Relaxed structures: MgCd2ZnO4

One point defect at a time was put into MgCd2ZnO4: Zn vacancy (site 1 of 2); Cd vacancy (site 4 of 4). The perfect cell has 32 atoms. Its lattice was held, and the atoms relaxed.

A neutral Zn vacancy (site 1 of 2) in MgCd2ZnO4 (Cm), 32-atom cell, spin-polarized, relaxed in r2SCAN:
31
Lattice="6.2294 -1.6987 0.0007 0 -6.7949 0 -0.6553 1.6987 -10.5192" pbc="T T T"
O 3.196 -4.96 -10.51
Mg 2.213 -3.301 -10.039
Mg 2.588 -0.005 -9.843
Zn 5.065 -4.974 -9.659
Zn 5.152 -1.699 -9.695
O 4.688 -6.744 -8.994
O 5.271 -3.328 -8.576
O 1.833 -3.028 -8.138
O 2.036 -0.366 -7.93
Zn 0.687 -1.65 -7.458
Cd 3.633 -3.46 -7.08
Cd 4.134 -0.139 -6.962
O 3.917 -5.132 -5.785
O 3.96 -1.833 -5.685
O 0.282 -1.728 -5.532
O 0.12 -5.145 -5.366
Mg 5.647 -5.098 -4.875
Mg 5.672 -1.777 -4.792
Cd 2.111 -5.159 -4.62
Cd 2.199 -1.695 -4.488
O 2.442 -6.788 -3.178
O 2.355 -3.466 -3.245
O 5.453 -5.066 -2.92
O 5.48 -1.731 -2.833
Cd 4.248 -3.407 -2.22
Cd 4.36 -6.782 -2.145
Cd 0.962 -3.282 -1.615
Cd 1.03 -6.809 -1.543
O 1.047 -5.024 -0.311
O 1.283 -1.688 -0.153
O 3.974 -3.452 -0.07

A neutral Zn vacancy (site 1 of 2) in MgCd2ZnO4 (Cm), 32-atom cell, spin-polarized, relaxed in PBEsol:
31
Lattice="6.2189 -1.6971 0.0019 -0.0001 -6.7885 0.0001 -0.6562 1.6972 -10.492" pbc="T T T"
Mg 2.199 -3.325 -10.012
Mg 2.557 -0.014 -9.828
Zn 5.04 -4.997 -9.629
Zn 5.126 -1.706 -9.65
O 4.634 -6.755 -8.961
O 5.251 -3.353 -8.553
O 1.809 -3.08 -8.106
O 1.946 -0.312 -7.939
Zn 0.7 -1.662 -7.461
Cd 3.609 -3.439 -7.064
Cd 3.936 -0.092 -6.965
O 3.929 -5.103 -5.765
O 3.958 -1.8 -5.698
O 0.311 -1.716 -5.529
O 0.2 -5.122 -5.304
Mg 5.673 -5.087 -4.87
Mg 5.686 -1.753 -4.814
Cd 2.158 -5.133 -4.551
Cd 2.21 -1.689 -4.47
O 2.472 -6.788 -3.157
O 2.39 -3.431 -3.205
O 5.459 -5.058 -2.907
O 5.492 -1.729 -2.841
Cd 4.283 -3.395 -2.189
Cd 4.388 -6.782 -2.138
Cd 1.039 -6.819 -1.55
Cd 0.971 -3.297 -1.602
O 1.027 -5.043 -0.316
O 1.25 -1.694 -0.163
O 3.953 -3.467 -0.065
O 3.842 -6.671 -0.014

A neutral Cd vacancy (site 4 of 4) in MgCd2ZnO4 (Cm), 32-atom cell, spin-polarized, relaxed in r2SCAN:
31
Lattice="6.2294 -1.6987 0.0007 0 -6.7949 0 -0.6553 1.6987 -10.5192" pbc="T T T"
O 3.251 -5.086 -10.402
O 3.248 -1.708 -10.411
Mg 2.201 -3.399 -9.954
Mg 2.288 0.004 -9.862
Zn 5.123 -5.117 -9.58
Zn 5.119 -1.693 -9.585
O 5.302 -6.8 -8.648
O 5.291 -3.409 -8.622
O 1.638 -3.402 -8.041
O 1.518 0.027 -8.033
Zn 0.636 -5.093 -7.483
Zn 0.733 -1.69 -7.499
Cd 3.645 -3.43 -7.179
O 4.02 -4.987 -5.795
O 4.028 -1.82 -5.843
O 0.364 -5.087 -5.526
O 0.405 -1.699 -5.541
Mg 5.753 -5.081 -4.903
Mg 5.747 -1.706 -4.93
Cd 2.324 -5.122 -4.524
Cd 2.358 -1.662 -4.541
O 2.466 -6.796 -3.157
O 2.416 -3.387 -3.201
O 5.42 -1.704 -2.957
O 5.407 -5.086 -2.938
Cd 4.352 -6.798 -2.072
Cd 4.294 -3.39 -2.108
Cd 0.939 -3.372 -1.64
Cd 0.942 -0.029 -1.64
O 1.078 -5.097 -0.325
O 1.139 -1.702 -0.262

A neutral Cd vacancy (site 4 of 4) in MgCd2ZnO4 (Cm), 32-atom cell, spin-polarized, relaxed in PBEsol:
31
Lattice="6.2189 -1.6971 0.0019 -0.0001 -6.7885 0.0001 -0.6562 1.6972 -10.492" pbc="T T T"
O 3.255 -5.083 -10.379
O 3.261 -1.704 -10.391
Mg 2.217 -3.392 -9.921
Mg 2.29 0.002 -9.833
Zn 5.112 -5.106 -9.551
Zn 5.118 -1.689 -9.552
O 5.318 -6.786 -8.638
O 5.27 -3.404 -8.59
O 1.648 -3.395 -8.004
O 1.519 0.017 -8.016
Zn 0.667 -5.104 -7.47
Zn 0.747 -1.678 -7.476
Cd 3.647 -3.419 -7.114
O 4 -5.022 -5.794
O 3.997 -1.781 -5.826
O 0.379 -5.086 -5.518
O 0.391 -1.698 -5.525
Mg 5.732 -5.087 -4.901
Mg 5.72 -1.698 -4.92
Cd 2.332 -5.125 -4.524
Cd 2.344 -1.658 -4.539
O 2.4 -3.387 -3.202
O 2.438 -6.79 -3.146
O 5.384 -5.086 -2.923
O 5.398 -1.7 -2.933
Cd 4.325 -6.792 -2.068
Cd 4.277 -3.387 -2.104
Cd 0.926 -3.372 -1.644
Cd 0.925 -0.021 -1.626
O 1.082 -5.083 -0.32
O 1.133 -1.705 -0.275
